Relaxed structures: SnSi3O8

In SnSi3O8, one Si atom in 12 (6-fold site) was replaced by Ga or Ge. All runs used one cell of 48 atoms, in which the atoms and the lattice relaxed.

Ga substituting for Si (6-fold site) in SnSi3O8 (Immm), 1 in 12, relaxed in PBE (VASP):
{"group": "Fmm2", "cell": {"a": 12.331, "b": 12.722, "c": 11.45}, "sites": [["Ga", "4a", 0, 0, 0.6211], ["O", "8c", 0, 0.0897, 0.0024], ["O", "8c", 0, 0.0911, 0.2483], ["O", "8c", 0, 0.0931, 0.4853], ["O", "8c", 0, 0.0957, 0.763], ["O", "8d", 0.1459, 0, 0.1112], ["O", "8d", 0.1483, 0, 0.8889], ["O", "8d", 0.1516, 0, 0.3887], ["O", "8d", 0.1575, 0, 0.6082], ["O", "16e", 0.1005, 0.2449, 0.6396], ["O", "16e", 0.1022, 0.2488, 0.8616], ["O", "16e", 0.2476, 0.1587, 0], ["O", "16e", 0.2484, 0.1607, 0.2498], ["Si", "4a", 0, 0, 0.1252], ["Si", "4a", 0, 0, 0.3729], ["Si", "4a", 0, 0, 0.8819], ["Si", "8b", 0.25, 0.25, 0.1277], ["Si", "8b", 0.25, 0.25, 0.3726], ["Si", "8c", 0, 0.2381, 0.7522], ["Si", "8d", 0.2469, 0, 0.9996], ["Sn", "8c", 0, 0.2499, 0.0001], ["Sn", "8d", 0.2487, 0, 0.2494]]}

Ge substituting for Si (6-fold site) in SnSi3O8 (Immm), 1 in 12, relaxed in PBE (VASP):
{"group": "Fmm2", "cell": {"a": 12.289, "b": 12.693, "c": 11.426}, "sites": [["Ge", "4a", 0, 0, 0.6234], ["O", "8c", 0, 0.0894, 0.0008], ["O", "8c", 0, 0.0918, 0.2493], ["O", "8c", 0, 0.0919, 0.4929], ["O", "8c", 0, 0.0945, 0.7572], ["O", "8d", 0.1471, 0, 0.1111], ["O", "8d", 0.1487, 0, 0.8885], ["O", "8d", 0.1497, 0, 0.3893], ["O", "8d", 0.1546, 0, 0.6101], ["O", "16e", 0.1006, 0.2484, 0.6391], ["O", "16e", 0.1014, 0.2494, 0.3612], ["O", "16e", 0.2487, 0.1583, 0.9999], ["O", "16e", 0.2497, 0.1604, 0.2497], ["Si", "4a", 0, 0, 0.1229], ["Si", "4a", 0, 0, 0.3752], ["Si", "4a", 0, 0, 0.8801], ["Si", "8b", 0.25, 0.25, 0.1274], ["Si", "8b", 0.25, 0.25, 0.3724], ["Si", "8c", 0, 0.2498, 0.7508], ["Si", "8d", 0.2476, 0, 0.9993], ["Sn", "8c", 0, 0.2488, 0.9998], ["Sn", "8d", 0.2478, 0, 0.2503]]}
